In4Sb (P-3m1)

This crystal was built from In4Bi (P-3m1) by replacing Bi by Sb.

We optimised the atoms and lattice with plane-wave PBEsol in GPAW, keeping the symmetry. For comparison we relaxed it with the machine-learned potential PET-MAD-S 1.6 and r2SCAN (VASP).

Computing times, on virtual CPUs of a shared Intel Xeon server
Method | k-points | One run
PBEsol (GPAW) | 12×12×3 | 2.2 min on 2 CPUs
r2SCAN (VASP) | 12×12×3 | not given
TM (VASP) | 12×12×3 | not given
PET-MAD-S 1.6 | n/a | under 1 s on 1 CPU
One run is the wall time to compute the 5-atom cell from scratch, at fixed geometry with those k-points, plus any analysis of its bands, orbitals and charges, which differs between methods.

The density of states is a broadened average over interpolated bands, and can be 20% or more from the value at the Fermi level itself.

Trigonal, P-3m1 (No. 164), with a = 3.275 Å, c = 13.815 Å
In 2d (1/3, 2/3, 0.1995), 2d (2/3, 1/3, 0.3998)
Sb 1a (0, 0, 0)

Method | Formation energy (eV/atom) | Volume per atom (Å³) | Density of states at E_F (states/eV per atom)
PBEsol | 0.041 | 25.66 | 0.50
PET-MAD-S 1.6 | 0.071 | 26.54 | n/a
r2SCAN | 0.072 | 26.86 | 0.49

It has no band gap in PBEsol, and the states at the Fermi level are mainly In p and In s. r2SCAN-L in the program VASP has no result, as it failed a test of convergence.

At 0 K, PET-MAD-S 1.6 finds it unstable, with imaginary vibration at the zone centre (down to 26i cm⁻¹). In PBEsol it is unstable against its elements.